Y2Ir3Rh (R-3m)

The starting structure is a calculated one from the Alexandria database (agm005841806).

How was it computed?
PBEsol: plane-wave DFT, gave the structure
HSE06: hybrid DFT, relaxed for itself
MACE-MPA-0: machine-learned potential, relaxed for itself
r2SCAN: meta-GGA DFT, relaxed for itself

Computing times, on virtual CPUs of a shared Intel Xeon server
Method | k-points | One run
PBEsol | 9×9×9 | 50 s on 1 CPU
r2SCAN | 9×9×9 | 78 s on 1 CPU
HSE06 | 7×7×7 | 98 s on 4 CPUs
MACE-MPA-0 | n/a | under 1 s on 1 CPU
PBEsol+DMFT (w2dynamics) | 8×8×8 | not given
One run is the wall time to compute the 6-atom cell from scratch, at fixed geometry with those k-points, plus any analysis of its bands, orbitals and charges, which differs between methods. DMFT's k-points and times are for primitive cells, which can have fewer atoms, and one run covers its bands and all the iterations of its loop.

HSE06 tends to make a metal's bands too wide and its moments too large, so a GGA is often nearer to measurement. The density of states is a broadened average over interpolated bands, and can be 20% or more from the value at the Fermi level itself.

Where are the atoms?
The crystal is trigonal, R-3m (No. 166, hexagonal axes), with a = 5.290 Å, c = 12.951 Å. Its sites are Y 6c (0, 0, 0.3755); Rh 3a (0, 0, 0); Ir 9d (0, 1/2, 1/2).

What does the calculation predict?
Formation energy (eV/atom): PBEsol gives −0.775, HSE06 gives −0.887, MACE-MPA-0 gives −0.789, r2SCAN gives −0.863
Volume per atom (Å³): PBEsol gives 17.44, HSE06 gives 17.58, MACE-MPA-0 gives 18.21, r2SCAN gives 17.78
Bulk modulus (GPa): PBEsol gives 207, HSE06 gives 205, MACE-MPA-0 gives 183, r2SCAN gives 201
Density of states within 0.4 eV of E_F (states/eV per atom): PBEsol gives 0.72, HSE06 gives 0.52, r2SCAN gives 0.68
Shear modulus (GPa): PBEsol gives 90, HSE06 gives 88, MACE-MPA-0 gives 67, r2SCAN gives 85
Debye temperature from elasticity (K): PBEsol gives 330, HSE06 gives 328, MACE-MPA-0 gives 288, r2SCAN gives 321

It has no band gap in PBEsol, and the states at the Fermi level are mainly Ir d. It has none in HSE06 either. Dynamical mean-field theory (PBEsol+DMFT in w2dynamics; U = 4.5 eV and J = 0.67 eV on Rh d) describes the paramagnet at 600 K. Such results depend on U and J. The paramagnet is a Fermi liquid. It has a mass enhancement of 1.0 and no large unscreened d moment.

What is known of its stability?
At 0 K, PBEsol finds no imaginary vibration at the zone centre.